Relaxed structures: MgCdZn2O4

The amount of P in MgCdZn2O4 was varied, by putting it in place of one O atom (next to 3 Cd and 1 Zn) in cells of 32 and 8 atoms. In each cell the atoms and the lattice relaxed.

MgCdZn2O4 (R3m), relaxed in PBEsol (VASP):
{"group": "R3m", "cell": {"a": 3.291, "c": 32.847}, "sites": [["Cd", "3a", 0, 0, 0.4977], ["Mg", "3a", 0, 0, 0.7461], ["O", "3a", 0, 0, 0.1952], ["O", "3a", 0, 0, 0.4308], ["O", "3a", 0, 0, 0.6861], ["O", "3a", 0, 0, 0.94], ["Zn", "3a", 0, 0, 0.2543], ["Zn", "3a", 0, 0, 0.9998]]}

MgCdZn2O4 (R3m), relaxed in SCAN (VASP):
{"group": "R3m", "cell": {"a": 3.284, "c": 32.843}, "sites": [["Cd", "3a", 0, 0, 0.4977], ["Mg", "3a", 0, 0, 0.7458], ["O", "3a", 0, 0, 0.1953], ["O", "3a", 0, 0, 0.4306], ["O", "3a", 0, 0, 0.6862], ["O", "3a", 0, 0, 0.9401], ["Zn", "3a", 0, 0, 0.2543], ["Zn", "3a", 0, 0, 0.9998]]}

MgCdZn2O4 (R3m), relaxed in PBE+D3 (SIESTA):
{"group": "R3m", "cell": {"a": 3.336, "c": 33.187}, "sites": [["Cd", "3a", 0, 0, 0.5019], ["Mg", "3a", 0, 0, 0.2539], ["O", "3a", 0, 0, 0.0601], ["O", "3a", 0, 0, 0.3138], ["O", "3a", 0, 0, 0.5691], ["O", "3a", 0, 0, 0.8052], ["Zn", "3a", 0, 0, 0.0002], ["Zn", "3a", 0, 0, 0.7458]]}

P substituting for O (next to 3 Cd and 1 Zn) in MgCdZn2O4 (R3m), 6.25% P, spin-polarized, relaxed in PBEsol (VASP):
{"group": "R3m", "cell": {"a": 6.586, "c": 33.697}, "sites": [["Cd", "3a", 0, 0, 0.9989], ["Cd", "9b", 0.0167, 0.5084, 0.9928], ["Mg", "3a", 0, 0, 0.2436], ["Mg", "9b", 0.1678, 0.3356, 0.5786], ["O", "3a", 0, 0, 0.1862], ["O", "3a", 0, 0, 0.4404], ["O", "3a", 0, 0, 0.9318], ["O", "9b", 0.0002, 0.5001, 0.1864], ["O", "9b", 0.0043, 0.5021, 0.9282], ["O", "9b", 0.1692, 0.3383, 0.0285], ["O", "9b", 0.1715, 0.343, 0.776], ["P", "3a", 0, 0, 0.6991], ["Zn", "3a", 0, 0, 0.4991], ["Zn", "3a", 0, 0, 0.7655], ["Zn", "9b", 0.1673, 0.3346, 0.087], ["Zn", "9b", 0.1683, 0.3366, 0.8342]]}

P substituting for O (next to 3 Cd and 1 Zn) in MgCdZn2O4 (R3m), 6.25% P, spin-polarized, relaxed in PBE+D3 (SIESTA):
{"group": "R3m", "cell": {"a": 6.672, "c": 34.035}, "sites": [["Cd", "3a", 0, 0, 0.9994], ["Cd", "9b", 0.0165, 0.5083, 0.9931], ["Mg", "3a", 0, 0, 0.2436], ["Mg", "9b", 0.1679, 0.3359, 0.5787], ["O", "3a", 0, 0, 0.1863], ["O", "3a", 0, 0, 0.4405], ["O", "3a", 0, 0, 0.932], ["O", "9b", 0.0044, 0.5022, 0.9283], ["O", "9b", 0.1668, 0.3335, 0.5198], ["O", "9b", 0.1693, 0.3386, 0.0281], ["O", "9b", 0.1717, 0.3433, 0.7759], ["P", "3a", 0, 0, 0.6989], ["Zn", "3a", 0, 0, 0.4994], ["Zn", "3a", 0, 0, 0.7655], ["Zn", "9b", 0.1678, 0.3355, 0.0868], ["Zn", "9b", 0.1685, 0.337, 0.8342]]}

P substituting for O (next to 3 Cd and 1 Zn) in MgCdZn2O4 (R3m), 25% P, relaxed in PBEsol (VASP):
8
Lattice="-3.2825 0 0 1.6413 -2.8428 0 1.6413 0.9476 12.1019" pbc="T T T"
O 0 0 1.887
Zn 0 -1.895 2.527
P 0 -1.895 4.901
Cd 1.641 -0.948 6.609
O 1.641 -0.948 8.79
Mg 0 0 9.394
O 0 0 11.366
Zn 0 -1.895 12.01

P substituting for O (next to 3 Cd and 1 Zn) in MgCdZn2O4 (R3m), 25% P, relaxed in SCAN (VASP):
8
Lattice="-3.2904 0 0 1.6452 -2.8495 0 1.6452 0.9498 12.0444" pbc="T T T"
O 0 0 1.879
Zn 0 -1.9 2.52
P 0 -1.9 4.882
Cd 1.645 -0.95 6.564
O 1.645 -0.95 8.754
Mg 0 0 9.349
O 0 0 11.31
Zn 0 -1.9 11.954

P substituting for O (next to 3 Cd and 1 Zn) in MgCdZn2O4 (R3m), 25% P, relaxed in PBE+D3 (SIESTA):
8
Lattice="-3.3188 0 0 1.6594 -2.8741 0 1.6594 0.958 12.2409" pbc="T T T"
O 0 0 1.908
Zn 0 -1.916 2.558
P 0 -1.916 4.966
Cd 1.659 -0.958 6.686
O 1.659 -0.958 8.891
Mg 0 0 9.501
O 0 0 11.489
Zn 0 -1.916 12.145
